Computed properties of Bi2TaNbO8 (Pm)

This crystal was derived from SbTaO4 (Pmn21; itself made from MnO2 by substitution) by replacing Sb by Bi, then replacing 50% of the Ta by Nb in an ordered pattern.

VASP relaxed the cell in PBEsol, with PBE PAW potentials (O, Nb_sv, Ta_pv, Bi_d), a 520 eV cutoff, Gaussian smearing of 0.02 eV. That geometry also served for the hybrid PBEsol0 (VASP). A copy was also relaxed with the machine-learned potential SevenNet-0.

Computing times, on virtual CPUs of a shared server
Method | k-points | One run
PBEsol (VASP) | 8×2×6 | 4.7 min on 1 CPU
TPSS (VASP) | 8×2×6 | 8.2 min on 1 CPU
PBEsol0 (VASP) | 5×1×3 | 7.1 min on 2 CPUs
SevenNet-0 | n/a | under 1 s on 1 CPU
One run is the wall time to compute the 12-atom cell from scratch, at fixed geometry with those k-points, plus any analysis of its bands, orbitals and charges, which differs between methods.

A machine-learned potential finds that this structure, once disturbed, distorts and gains at least 11 meV per atom. The PBEsol0 k-mesh misses a band edge, which was reached by a step of 0.30 eV along the PBEsol bands. Spin-orbit coupling is left out of the properties listed below, though the crystal holds Bi.

Property | PBEsol | PBEsol0 | SevenNet-0
Band gap (eV) | 2.07 | 3.82 | n/a
Formation energy (eV/atom) | −2.088 | n/a | −2.009
Volume per atom (Å³) | 13.92 | n/a | 14.75
Harmonic-mean electron mass (m_e) | 1.069 | n/a | n/a

In PBEsol the gap is indirect; the valence edge is mainly O p; the conduction edge is mainly Nb d and Bi p.

At 0 K, SevenNet-0 finds it unstable, with imaginary vibration at the zone centre (down to 93i cm⁻¹).

The crystal is monoclinic (Pm). Its primitive cell in extended XYZ format, in Å:
12
Lattice="3.2131 0 0 0 11.396 0.0111 0 0.0045 4.5603" pbc="T T T"
O 1.607 10.998 3.236
O 0 5.349 1.888
O 0 0.385 0.953
O 1.607 6.054 4.164
O 1.607 9.541 1.207
O 0 8.446 3.073
O 1.607 2.921 0.791
O 0 1.844 3.489
Bi 0 4.483 4.401
Bi 1.607 6.966 2.116
Nb 1.607 1.287 4.473
Ta 0 10.133 2.198